Relaxed structures: PdPt3

Films of PdPt3 with (111) faces were cut to different thicknesses. Each has the bulk's composition, and bare surfaces. The in-plane lattice was held at the bulk's, and all atoms relaxed.

The (111) surface of PdPt3 (Pm-3m), 4.6 Å film, relaxed in PBE (Quantum ESPRESSO):
8
Lattice="5.594 0 0 -2.797 4.8445 0 0 0 15.2849" pbc="T T F"
Pd 2.797 3.23 6.321
Pt 1.375 0.821 6.542
Pt 4.219 0.821 6.542
Pt 0 3.202 6.542
Pt 2.797 1.642 8.743
Pt -1.422 4.023 8.743
Pt 1.422 4.023 8.743
Pd 0 1.615 8.964

The (111) surface of PdPt3 (Pm-3m), 6.9 Å film, relaxed in PBE (Quantum ESPRESSO):
12
Lattice="5.594 0 0 -2.797 4.8445 0 0 0 17.5698" pbc="T T F"
Pd 2.797 3.23 6.375
Pt 1.4 0.806 6.525
Pt 4.194 0.806 6.525
Pt 0 3.232 6.525
Pd 0 1.615 8.785
Pt 2.797 1.615 8.785
Pt -1.398 4.037 8.785
Pt 1.399 4.037 8.785
Pt 1.4 2.423 11.045
Pt 4.194 2.423 11.045
Pt 2.797 4.843 11.045
Pd 2.797 0 11.195

The (111) surface of PdPt3 (Pm-3m), 9.1 Å film, relaxed in PBE (Quantum ESPRESSO):
16
Lattice="5.594 0 0 -2.797 4.8445 0 0 0 19.8546" pbc="T T F"
Pd 2.797 3.23 6.419
Pt 1.403 0.805 6.536
Pt 4.191 0.805 6.536
Pt 0 3.235 6.536
Pd 0 1.615 8.798
Pt 2.797 1.624 8.798
Pt -1.406 4.033 8.798
Pt 1.406 4.033 8.798
Pd 2.797 0 11.057
Pt 1.406 2.427 11.057
Pt 4.188 2.427 11.057
Pt 2.797 4.835 11.057
Pt 1.394 0.81 13.318
Pt 4.2 0.81 13.318
Pt 0 3.225 13.318
Pd 2.797 3.23 13.436

The (111) surface of PdPt3 (Pm-3m), 11.4 Å film, relaxed in PBE (Quantum ESPRESSO):
20
Lattice="5.594 0 0 -2.797 4.8445 0 0 0 22.1395" pbc="T T F"
Pd 2.797 3.23 6.425
Pt 1.401 0.806 6.535
Pt 4.193 0.806 6.535
Pt 0 3.233 6.535
Pd 0 1.615 8.807
Pt 2.797 1.623 8.808
Pt -1.406 4.033 8.808
Pt 1.406 4.033 8.808
Pt 0 0 11.07
Pd 2.797 0 11.07
Pt -1.398 2.422 11.07
Pt 1.398 2.422 11.07
Pt 1.391 0.811 13.332
Pt 4.203 0.811 13.332
Pt 0 3.222 13.332
Pd 2.797 3.23 13.332
Pt 2.797 1.612 15.605
Pt -1.396 4.039 15.605
Pt 1.396 4.039 15.605
Pd 0 1.615 15.715
